Relaxed structures: SrTe

A uniaxial stress strained SrTe along [001]. Positive strain is tensile. The atoms and the rest of the lattice relaxed, so that the only stress is the imposed one.

SrTe (Fm-3m), relaxed in rSCAN (GPAW):
{"group": "Fm-3m", "cell": {"a": 6.706}, "sites": [["Sr", "4a", 0, 0, 0], ["Te", "4b", 0, 0, 0.5]]}

SrTe (Fm-3m), -2.4% uniaxial strain along [001], relaxed in PBE (VASP):
{"group": "I4/mmm", "cell": {"a": 4.769, "c": 6.562}, "sites": [["Sr", "2a", 0, 0, 0], ["Te", "2b", 0, 0, 0.5]]}

SrTe (Fm-3m), -2.4% uniaxial strain along [001], relaxed in LDA (Quantum ESPRESSO):
{"group": "I4/mmm", "cell": {"a": 4.625, "c": 6.369}, "sites": [["Sr", "2a", 0, 0, 0], ["Te", "2b", 0, 0, 0.5]]}

SrTe (Fm-3m), -2.4% uniaxial strain along [001], relaxed in rSCAN (GPAW):
{"group": "I4/mmm", "cell": {"a": 4.756, "c": 6.546}, "sites": [["Sr", "2a", 0, 0, 0], ["Te", "2b", 0, 0, 0.5]]}

SrTe (Fm-3m), -1.2% uniaxial strain along [001], relaxed in PBE (VASP):
{"group": "I4/mmm", "cell": {"a": 4.762, "c": 6.643}, "sites": [["Sr", "2a", 0, 0, 0], ["Te", "2b", 0, 0, 0.5]]}

SrTe (Fm-3m), -1.2% uniaxial strain along [001], relaxed in LDA (Quantum ESPRESSO):
{"group": "I4/mmm", "cell": {"a": 4.62, "c": 6.447}, "sites": [["Sr", "2a", 0, 0, 0], ["Te", "2b", 0, 0, 0.5]]}

SrTe (Fm-3m), -1.2% uniaxial strain along [001], relaxed in rSCAN (GPAW):
{"group": "I4/mmm", "cell": {"a": 4.749, "c": 6.626}, "sites": [["Sr", "2a", 0, 0, 0], ["Te", "2b", 0, 0, 0.5]]}

SrTe (Fm-3m), +1.2% uniaxial strain along [001], relaxed in PBE (VASP):
{"group": "I4/mmm", "cell": {"a": 4.747, "c": 6.804}, "sites": [["Sr", "2a", 0, 0, 0], ["Te", "2b", 0, 0, 0.5]]}

SrTe (Fm-3m), +1.2% uniaxial strain along [001], relaxed in LDA (Quantum ESPRESSO):
{"group": "I4/mmm", "cell": {"a": 4.609, "c": 6.604}, "sites": [["Sr", "2a", 0, 0, 0], ["Te", "2b", 0, 0, 0.5]]}

SrTe (Fm-3m), +1.2% uniaxial strain along [001], relaxed in rSCAN (GPAW):
{"group": "I4/mmm", "cell": {"a": 4.735, "c": 6.787}, "sites": [["Sr", "2a", 0, 0, 0], ["Te", "2b", 0, 0, 0.5]]}

SrTe (Fm-3m), +2.4% uniaxial strain along [001], relaxed in PBE (VASP):
{"group": "I4/mmm", "cell": {"a": 4.74, "c": 6.885}, "sites": [["Sr", "2a", 0, 0, 0], ["Te", "2b", 0, 0, 0.5]]}

SrTe (Fm-3m), +2.4% uniaxial strain along [001], relaxed in LDA (Quantum ESPRESSO):
{"group": "I4/mmm", "cell": {"a": 4.603, "c": 6.682}, "sites": [["Sr", "2a", 0, 0, 0], ["Te", "2b", 0, 0, 0.5]]}

SrTe (Fm-3m), +2.4% uniaxial strain along [001], relaxed in rSCAN (GPAW):
{"group": "I4/mmm", "cell": {"a": 4.729, "c": 6.868}, "sites": [["Sr", "2a", 0, 0, 0], ["Te", "2b", 0, 0, 0.5]]}

SrTe (Fm-3m), +2.4% uniaxial strain along [001], other dimensions held, relaxed in PBE (VASP):
{"group": "I4/mmm", "cell": {"a": 4.754, "c": 6.885}, "sites": [["Sr", "2a", 0, 0, 0], ["Te", "2b", 0, 0, 0.5]]}

SrTe (Fm-3m), +2.4% uniaxial strain along [001], other dimensions held, relaxed in LDA (Quantum ESPRESSO):
{"group": "I4/mmm", "cell": {"a": 4.614, "c": 6.682}, "sites": [["Sr", "2a", 0, 0, 0], ["Te", "2b", 0, 0, 0.5]]}

SrTe (Fm-3m), +2.4% uniaxial strain along [001], other dimensions held, relaxed in rSCAN (GPAW):
{"group": "I4/mmm", "cell": {"a": 4.742, "c": 6.868}, "sites": [["Sr", "2a", 0, 0, 0], ["Te", "2b", 0, 0, 0.5]]}
